Relaxed structures: TiSn3S2Se6

Hydrostatic pressure was applied to TiSn3S2Se6. The atoms and the lattice relaxed at each pressure.

TiSn3S2Se6 (P3m1), at 1.5 GPa, relaxed in PBE+D3(BJ) (VASP):
{"group": "P3m1", "cell": {"a": 3.707, "c": 23.011}, "sites": [["S", "1b", "1/3", "2/3", 0.4458], ["S", "1b", "1/3", "2/3", 0.6744], ["Se", "1b", "1/3", "2/3", 0.1878], ["Se", "1b", "1/3", "2/3", 0.9277], ["Se", "1c", "2/3", "1/3", 0.0694], ["Se", "1c", "2/3", "1/3", 0.3294], ["Se", "1c", "2/3", "1/3", 0.5635], ["Se", "1c", "2/3", "1/3", 0.8086], ["Sn", "1a", 0, 0, 0.2587], ["Sn", "1a", 0, 0, 0.738], ["Sn", "1a", 0, 0, 0.9986], ["Ti", "1a", 0, 0, 0.4981]]}

TiSn3S2Se6 (P3m1), at 3 GPa, relaxed in PBE+D3(BJ) (VASP):
{"group": "P3m1", "cell": {"a": 3.686, "c": 22.579}, "sites": [["S", "1b", "1/3", "2/3", 0.4447], ["S", "1b", "1/3", "2/3", 0.6732], ["Se", "1b", "1/3", "2/3", 0.1863], ["Se", "1b", "1/3", "2/3", 0.9262], ["Se", "1c", "2/3", "1/3", 0.0707], ["Se", "1c", "2/3", "1/3", 0.3305], ["Se", "1c", "2/3", "1/3", 0.5648], ["Se", "1c", "2/3", "1/3", 0.8101], ["Sn", "1a", 0, 0, 0.2586], ["Sn", "1a", 0, 0, 0.7381], ["Sn", "1a", 0, 0, 0.9985], ["Ti", "1a", 0, 0, 0.4982]]}

TiSn3S2Se6 (P3m1), at 4.5 GPa, relaxed in PBE+D3(BJ) (VASP):
{"group": "P3m1", "cell": {"a": 3.666, "c": 22.247}, "sites": [["S", "1b", "1/3", "2/3", 0.4438], ["S", "1b", "1/3", "2/3", 0.6723], ["Se", "1b", "1/3", "2/3", 0.1852], ["Se", "1b", "1/3", "2/3", 0.9251], ["Se", "1c", "2/3", "1/3", 0.0717], ["Se", "1c", "2/3", "1/3", 0.3315], ["Se", "1c", "2/3", "1/3", 0.5657], ["Se", "1c", "2/3", "1/3", 0.8111], ["Sn", "1a", 0, 0, 0.2586], ["Sn", "1a", 0, 0, 0.7381], ["Sn", "1a", 0, 0, 0.9984], ["Ti", "1a", 0, 0, 0.4983]]}
